Computed properties of K2TeI4 (I4/mmm)

The starting structure is a calculated one from the Alexandria database (agm003465019).

r2SCAN: meta-GGA DFT (our DFT code), gave the structure
HSE06: hybrid DFT (our DFT code), at the r2SCAN geometry
PBEsol: plane-wave DFT (our DFT code), relaxed for itself

Computing times, on virtual CPUs of a shared AMD EPYC server
Method | k-points | One run
r2SCAN (our DFT code) | 4×4×4 | 50 s on 1 CPU
PBEsol (our DFT code) | 4×4×4 | 31 s on 1 CPU
rSCAN (GPAW) | 4×4×4 | not given
RS-DDH (VASP) | 2×2×2 | not given
HSE06 (our DFT code) | 3×3×3 | 51 s on 2 CPUs
RPA@r2SCAN (VASP) | n/a | not given
One run is the wall time to compute the 7-atom cell from scratch, at fixed geometry with those k-points, plus any analysis of its bands, orbitals and charges, which differs between methods. One run of RS-DDH (VASP) leaves out the run for its permittivity. Semilocal runs correct the energies, forces and stresses of HSE06 (our DFT code) for a coarse k-mesh, and a single run's time leaves them out. The RPA's time for a cell covers about twenty starts of its program, on the primitive cell and several k-meshes, which count as one run.

Spin-orbit coupling is left out of the properties listed below, though the crystal holds I and Te. The formation energy's elemental references include the I2 molecule. The HSE06 k-mesh is coarse, which can put its gap about 0.05 eV off.

data_K2TeI4
_symmetry_space_group_name_H-M 'I4/mmm'
_symmetry_Int_Tables_number 139
_cell_length_a 8.347
_cell_length_b 8.347
_cell_length_c 9.063
_cell_angle_alpha 90
_cell_angle_beta 90
_cell_angle_gamma 90
loop_
_atom_site_label
_atom_site_fract_x
_atom_site_fract_y
_atom_site_fract_z
K1 0 0.5 0.25
Te1 0 0 0
I1 0.2526 0.2526 0

Te has 4 I at 2.98 Å.

At 0 K, r2SCAN finds no imaginary vibration at the zone centre, though the machine-learned potential PET-MAD-S 1.6 finds a vibration that is very soft or unstable. The RPA's numerical error is about 5 meV per atom in a crystal with a clear gap and 15 in one without, or at times three times that, so it doesn't resolve smaller differences. In RPA@r2SCAN (VASP), at the r2SCAN geometry, this crystal's formation energy from the elements is −1.144 eV/atom.

Property | r2SCAN | HSE06 | PBEsol
Band gap (eV) | 1.67 | 2.24 | 1.34
Formation energy (eV/atom) | −1.149 | n/a | −1.049
Volume per atom (Å³) | 45.10 | n/a | 42.87
Mean static permittivity | 8.0 | n/a | 8.7
Bulk modulus (GPa) | n/a | n/a | 10
Harmonic-mean electron mass (m_e) | 0.481 | 0.460 | 0.416

In r2SCAN the gap is indirect; the valence edge is mainly Te p and I p; the conduction edge is mainly Te p and I p. The hybrid RS-DDH in the program VASP disagrees on the band gap, giving 2.95 eV. LDA in the program VASP disagrees on the volume per atom, giving 39.37 Å³.